Crystal record: MnZn6 (Cmmm)

This crystal was modelled from MnAl6 (Cmcm) by replacing Al by Zn.

Method
Structure relaxed by PBEsol in the program GPAW. Relaxed separately: the machine-learned potential PET-OMat-S and MS2 (VASP).

Computing times, on virtual CPUs of a shared server
Method | k-points | One run
PBEsol (GPAW) | 7×7×4 | 6.6 min on 8 CPUs
MS2 (VASP) | 7×7×4 | not given
PET-OMat-S | n/a | under 1 s on 1 CPU
One run is the wall time to compute the 14-atom cell from scratch, at fixed geometry with those k-points, plus any analysis of its bands, orbitals and charges, which differs between methods.

An atom moved by 0.9 Å as the cell relaxed, so its bonds may not be those that it was built with. The density of states is a broadened average over interpolated bands, and can be 20% or more from the value at the Fermi level itself. The formation energy's elemental references include antiferromagnetic fcc Mn. The spins were started parallel, and another order may lie lower.

Structure
The crystal is orthorhombic (Cmmm). Its 14-atom cell in fractional coordinates:
a, b, c = 5.145, 5.145, 7.762 Å; α, β, γ = 90°, 90°, 79.57°
Zn 0.5 0 0.75
Zn 0.5 0 0.25
Zn 0.285 0.285 0
Zn 0.715 0.715 0.5
Zn 0.715 0.715 0
Zn 0.285 0.285 0.5
Zn 0.8 0.2 0
Zn 0.2 0.8 0.5
Zn 0.8 0.2 0.5
Zn 0.2 0.8 0
Zn 0 0.5 0.25
Zn 0 0.5 0.75
Mn 0.5 0.5 0.75
Mn 0.5 0.5 0.25

Properties
Property | Method and value
Formation energy (eV/atom) | PBEsol gives 0.060, PET-OMat-S gives 0.016
Spin moment per atom (μB) | PBEsol gives 0.37, MS2 gives 0.43
Volume per atom (Å³) | PBEsol gives 14.43, PET-OMat-S gives 15.33, MS2 gives 14.59
Bulk modulus (GPa) | PET-OMat-S gives 74
Density of states within 0.4 eV of E_F (states/eV per atom) | PBEsol gives 0.48, MS2 gives 0.39

It has no band gap in PBEsol, and the states at the Fermi level are mainly Mn d and Zn p.

Stability
At 0 K, PET-OMat-S finds no imaginary vibration in a supercell of 56 atoms. In PBEsol it is unstable against its elements.